Relaxed structures: Zr2VGe6

In Zr2VGe6, a fraction x of the Zr atoms was replaced by Nb. Every composition used one cell of 9 atoms with 2 of these sites, and the atoms and the lattice relaxed.

Zr2VGe6 (C222), relaxed in SG4 (VASP):
{"group": "C222", "cell": {"a": 4.971, "b": 8.688, "c": 6.87}, "sites": [["Ge", "4g", 0, 0.3327, 0], ["Ge", "8l", 0.2482, 0.4208, 0.3227], ["V", "2a", 0, 0, 0], ["Zr", "4k", 0.25, 0.25, 0.6638]]}

Zr2VGe6 (C222), relaxed in HSE12s (our DFT code):
{"group": "C222", "cell": {"a": 4.997, "b": 8.773, "c": 6.851}, "sites": [["Ge", "4g", 0, 0.3337, 0], ["Ge", "8l", 0.2477, 0.4219, 0.3209], ["V", "2a", 0, 0, 0], ["Zr", "4k", 0.25, 0.25, 0.6644]]}

ZrNbVGe6 (P2), relaxed in PBEsol (our DFT code):
{"group": "P2", "cell": {"a": 4.922, "b": 6.77, "c": 4.947, "beta": 119.64}, "sites": [["Ge", "2e", 0.1677, 0.3233, 0.841], ["Ge", "2e", 0.334, 0.6728, 0.1584], ["Ge", "2e", 0.337, 0.0039, 0.6679], ["Nb", "1d", 0.5, 0.3366, 0.5], ["V", "1a", 0, 0.9991, 0], ["Zr", "1b", 0, 0.6644, 0.5]]}

ZrNbVGe6 (P2), relaxed in SG4 (VASP):
{"group": "P2", "cell": {"a": 4.914, "b": 6.769, "c": 4.938, "beta": 119.63}, "sites": [["Ge", "2e", 0.1681, 0.3235, 0.841], ["Ge", "2e", 0.3342, 0.6726, 0.1584], ["Ge", "2e", 0.3372, 0.0039, 0.6684], ["Nb", "1d", 0.5, 0.3365, 0.5], ["V", "1a", 0, 0.999, 0], ["Zr", "1b", 0, 0.6645, 0.5]]}

ZrNbVGe6 (P2), relaxed in r2SCAN+SOC (our DFT code):
{"group": "P2", "cell": {"a": 4.959, "b": 6.794, "c": 4.987, "beta": 119.56}, "sites": [["Ge", "2e", 0.1683, 0.3226, 0.8419], ["Ge", "2e", 0.3351, 0.673, 0.1571], ["Ge", "2e", 0.3381, 0.0043, 0.6689], ["Nb", "1d", 0.5, 0.3366, 0.5], ["V", "1a", 0, 0.999, 0], ["Zr", "1b", 0, 0.6646, 0.5]]}

ZrNbVGe6 (P2), relaxed in HSE06 (our DFT code):
{"group": "P2", "cell": {"a": 4.94, "b": 6.762, "c": 4.967, "beta": 119.56}, "sites": [["Ge", "2e", 0.1681, 0.3224, 0.8421], ["Ge", "2e", 0.3353, 0.6731, 0.1571], ["Ge", "2e", 0.3384, 0.0043, 0.6688], ["Nb", "1d", 0.5, 0.3366, 0.5], ["V", "1a", 0, 0.999, 0], ["Zr", "1b", 0, 0.6649, 0.5]]}

ZrNbVGe6 (P2), relaxed in HSE12s (our DFT code):
{"group": "P2", "cell": {"a": 4.933, "b": 6.75, "c": 4.962, "beta": 119.52}, "sites": [["Ge", "2e", 0.1682, 0.3221, 0.8426], ["Ge", "2e", 0.3354, 0.6731, 0.1571], ["Ge", "2e", 0.3398, 0.0045, 0.6699], ["Nb", "1d", 0.5, 0.3365, 0.5], ["V", "1a", 0, 0.9989, 0], ["Zr", "1b", 0, 0.6654, 0.5]]}

Nb2VGe6 (C222), relaxed in PBEsol (our DFT code):
{"group": "C222", "cell": {"a": 4.868, "b": 8.501, "c": 6.685}, "sites": [["Ge", "4g", 0, 0.3356, 0], ["Ge", "8l", 0.2496, 0.4198, 0.3277], ["Nb", "4k", 0.25, 0.25, 0.6646], ["V", "2a", 0, 0, 0]]}

Nb2VGe6 (C222), relaxed in SG4 (VASP):
{"group": "C222", "cell": {"a": 4.86, "b": 8.485, "c": 6.684}, "sites": [["Ge", "4g", 0, 0.3358, 0], ["Ge", "8l", 0.2494, 0.4198, 0.3279], ["Nb", "4k", 0.25, 0.25, 0.6647], ["V", "2a", 0, 0, 0]]}

Nb2VGe6 (C222), relaxed in r2SCAN+SOC (our DFT code):
{"group": "C222", "cell": {"a": 4.901, "b": 8.565, "c": 6.704}, "sites": [["Ge", "4g", 0, 0.3363, 0], ["Ge", "8l", 0.249, 0.4202, 0.3275], ["Nb", "4k", 0.25, 0.25, 0.6646], ["V", "2a", 0, 0, 0]]}

Nb2VGe6 (C222), relaxed in HSE06 (our DFT code):
{"group": "C222", "cell": {"a": 4.877, "b": 8.524, "c": 6.679}, "sites": [["Ge", "4g", 0, 0.3362, 0], ["Ge", "8l", 0.2489, 0.4203, 0.3274], ["Nb", "4k", 0.25, 0.25, 0.6647], ["V", "2a", 0, 0, 0]]}

Nb2VGe6 (C222), relaxed in HSE12s (our DFT code):
{"group": "C222", "cell": {"a": 4.867, "b": 8.508, "c": 6.668}, "sites": [["Ge", "4g", 0, 0.3354, 0], ["Ge", "8l", 0.2489, 0.4205, 0.327], ["Nb", "4k", 0.25, 0.25, 0.6643], ["V", "2a", 0, 0, 0]]}
